Relaxed structures: GaAlAs2

In GaAlAs2, a fraction x of the As atoms was replaced by P. Every composition used one cell of 8 atoms with 4 of these sites, and the atoms and the lattice relaxed.

Ga2Al2As3P (Pm), relaxed in PBEsol (VASP):
{"group": "Pm", "cell": {"a": 5.609, "b": 3.974, "c": 7.951, "beta": 90.02}, "sites": [["Al", "1a", 0.9959, 0, 0.6184], ["Al", "1b", 0.5136, 0.5, 0.375], ["As", "1a", 0.7495, 0, 0.8752], ["As", "1b", 0.2494, 0.5, 0.129], ["As", "1b", 0.2507, 0.5, 0.6213], ["Ga", "1a", 0.9953, 0, 0.1308], ["Ga", "1b", 0.4952, 0.5, 0.8759], ["P", "1a", 0.7504, 0, 0.3743]]}

GaAlAsP (Pm), relaxed in PBEsol (VASP):
{"group": "Pm", "cell": {"a": 5.558, "b": 3.933, "c": 7.87, "beta": 90.01}, "sites": [["Al", "1a", 0.0098, 0, 0.625], ["Al", "1b", 0.4911, 0.5, 0.3746], ["As", "1a", 0.7494, 0, 0.8748], ["As", "1a", 0.7506, 0, 0.3746], ["Ga", "1a", 0.0082, 0, 0.1241], ["Ga", "1b", 0.4911, 0.5, 0.8764], ["P", "1b", 0.2489, 0.5, 0.1246], ["P", "1b", 0.251, 0.5, 0.6259]]}

Ga2Al2AsP3 (Pm), relaxed in PBEsol (VASP):
{"group": "Pm", "cell": {"a": 5.502, "b": 3.897, "c": 7.795, "beta": 90.03}, "sites": [["Al", "1a", 0.0051, 0, 0.6183], ["Al", "1b", 0.5042, 0.5, 0.3747], ["As", "1a", 0.7496, 0, 0.875], ["Ga", "1a", 0.004, 0, 0.1309], ["Ga", "1b", 0.4867, 0.5, 0.8764], ["P", "1a", 0.7503, 0, 0.3743], ["P", "1b", 0.249, 0.5, 0.1285], ["P", "1b", 0.2511, 0.5, 0.6219]]}
